Relaxed structures: ScRhPtZn

Films of ScRhPtZn with (110) faces were cut to different thicknesses. Each has the bulk's composition, and bare surfaces. The in-plane lattice was held at the bulk's, and all atoms relaxed.

The (110) surface of ScRhPtZn (F-43m), 4.4 Å film, relaxed in r2SCAN (VASP):
8
Lattice="6.2498 0 0 0 4.4193 0 0 0 15.1904" pbc="T T F"
Sc 3.122 2.21 6.326
Zn 6.238 2.21 6.473
Pt 1.42 0 6.625
Rh 4.844 0 6.71
Rh 1.719 2.21 8.48
Pt 4.545 2.21 8.565
Zn 3.113 0 8.718
Sc 6.247 0 8.864

The (110) surface of ScRhPtZn (F-43m), 4.4 Å film, relaxed in PBEsol (GPAW):
8
Lattice="6.2077 0 0 0 4.3895 0 0 0 15.1904" pbc="T T F"
Sc 3.106 2.195 6.321
Zn 6.196 2.195 6.469
Pt 1.412 0 6.639
Rh 4.806 0 6.722
Rh 1.702 2.195 8.468
Pt 4.516 2.195 8.551
Zn 3.092 0 8.721
Sc 0.002 0 8.87

The (110) surface of ScRhPtZn (F-43m), 6.6 Å film, relaxed in r2SCAN (VASP):
12
Lattice="6.2498 0 0 0 4.4193 0 0 0 17.3809" pbc="T T F"
Zn 0.001 2.21 6.394
Sc 3.128 2.21 6.427
Pt 1.485 0 6.577
Rh 4.767 0 6.613
Zn 3.123 0 8.69
Sc 6.242 0 8.69
Rh 1.62 2.21 8.69
Pt 4.626 2.21 8.69
Pt 1.485 0 10.804
Rh 4.767 0 10.768
Zn 0.001 2.21 10.987
Sc 3.128 2.21 10.953

The (110) surface of ScRhPtZn (F-43m), 6.6 Å film, relaxed in PBEsol (GPAW):
12
Lattice="6.2077 0 0 0 4.3895 0 0 0 17.3809" pbc="T T F"
Zn 0.002 2.195 6.418
Sc 3.109 2.195 6.435
Pt 1.477 0 6.59
Rh 4.727 0 6.627
Zn 3.1 0 8.69
Sc 6.203 0 8.69
Rh 1.614 2.195 8.69
Pt 4.593 2.195 8.69
Pt 1.477 0 10.791
Rh 4.727 0 10.754
Sc 3.109 2.195 10.946
Zn 0.002 2.195 10.963

The (110) surface of ScRhPtZn (F-43m), 8.8 Å film, relaxed in r2SCAN (VASP):
16
Lattice="6.2498 0 0 0 4.4193 0 0 0 19.5713" pbc="T T F"
Zn 0.002 2.21 6.323
Sc 3.131 2.21 6.355
Pt 1.453 0 6.578
Rh 4.799 0 6.616
Rh 1.585 2.21 8.604
Pt 4.666 2.21 8.61
Zn 3.121 0 8.651
Sc 6.242 0 8.764
Sc 3.117 2.21 10.807
Zn 6.246 2.21 10.92
Pt 1.541 0 10.961
Rh 4.71 0 10.967
Rh 1.674 2.21 12.956
Pt 4.578 2.21 12.994
Sc 0.006 0 13.216
Zn 3.127 0 13.249

The (110) surface of ScRhPtZn (F-43m), 8.8 Å film, relaxed in PBEsol (GPAW):
16
Lattice="6.2077 0 0 0 4.3895 0 0 0 19.5713" pbc="T T F"
Zn 0.003 2.195 6.345
Sc 3.112 2.195 6.368
Pt 1.446 0 6.605
Rh 4.761 0 6.642
Rh 1.576 2.195 8.603
Pt 4.633 2.195 8.61
Zn 3.099 0 8.676
Sc 6.201 0 8.778
Sc 3.097 2.195 10.793
Zn 6.203 2.195 10.895
Pt 1.529 0 10.961
Rh 4.68 0 10.969
Rh 1.657 2.195 12.929
Pt 4.55 2.195 12.966
Sc 0.009 0 13.204
Zn 3.107 0 13.226
